Crystal record: TaZnSi2 (P4/mmm)

This crystal was derived from TaZnAl2 (P4/mmm) by replacing Al by Si.

Our DFT code relaxed the cell in r2SCAN, with our DFT code's soft PAW datasets, plane waves to 500 eV, Gaussian smearing of 0.1 eV. A copy was also relaxed with PBEsol (our DFT code).

Computing times, on virtual CPUs of a shared AMD EPYC server
Method | k-points | One run
r2SCAN (our DFT code) | 10×10×10 | 23 s on 1 CPU
PBEsol (our DFT code) | 10×10×10 | 20 s on 1 CPU
r2SCAN+rVV10 (VASP) | 10×10×10 | not given
MS1 (VASP) | 10×10×10 | not given
HSE06 (our DFT code) | 8×8×8 | 42 s on 2 CPUs
One run is the wall time to compute the 4-atom cell from scratch, at fixed geometry with those k-points, plus any analysis of its bands, orbitals and charges, which differs between methods.

A machine-learned potential finds that this structure, once disturbed, distorts and gains at least 122 meV per atom. The plasma energy is the unscreened one, from the bands' slopes on the Fermi surface, which was sampled on a fine grid of its own, and not on the k-mesh. It is not the plasmon's energy, which is shifted by transitions between bands. Among metals that have been measured, Drude fits to optical data mostly come within 10% of such values for simple and noble metals. They are up to about 40% lower for transition metals and their compounds, and lower still for strongly correlated ones. The mean over directions is a root mean square. Spin-orbit coupling can matter with Ta: in tests on metals with 5d elements, it lowered the plasma energy by 5% typically and 17% at most. The product ρλ of resistivity and mean free path follows from the Fermi surface alone, which was sampled on a fine grid of its own, and not on the k-mesh. It assumes one mean free path λ for all electrons, and gives neither ρ nor λ by itself. The smaller it is, the less resistivity a thin film's or wire's surfaces add. As a guide to real films it is rough: among metals that have been measured, fits to resistivity against thickness match it for some, and are larger for most, at times tenfold. The mean over directions is a harmonic one. Spin-orbit coupling can matter with Ta: in tests on W and Pt, it raised ρλ by 10 to 25%.

Tetragonal, P4/mmm (No. 123), with a = 4.062 Å, c = 3.535 Å
Si 2e (0, 1/2, 1/2)
Zn 1c (1/2, 1/2, 0)
Ta 1a (0, 0, 0)

At 0 K, PBEsol finds it unstable against strain. In r2SCAN it is unstable against its elements.

Method | Formation energy (eV/atom) | Volume per atom (Å³) | Drude plasma energy (mean over directions), in eV | Resistivity times mean free path, ρλ (mean over directions), in 10⁻¹⁶ Ω m²
r2SCAN | 0.154 | 14.58 | 7.29 | 7.19
PBEsol | 0.020 | 14.51 | 7.13 | 7.20

It has no band gap in r2SCAN. It has none in HSE06 either.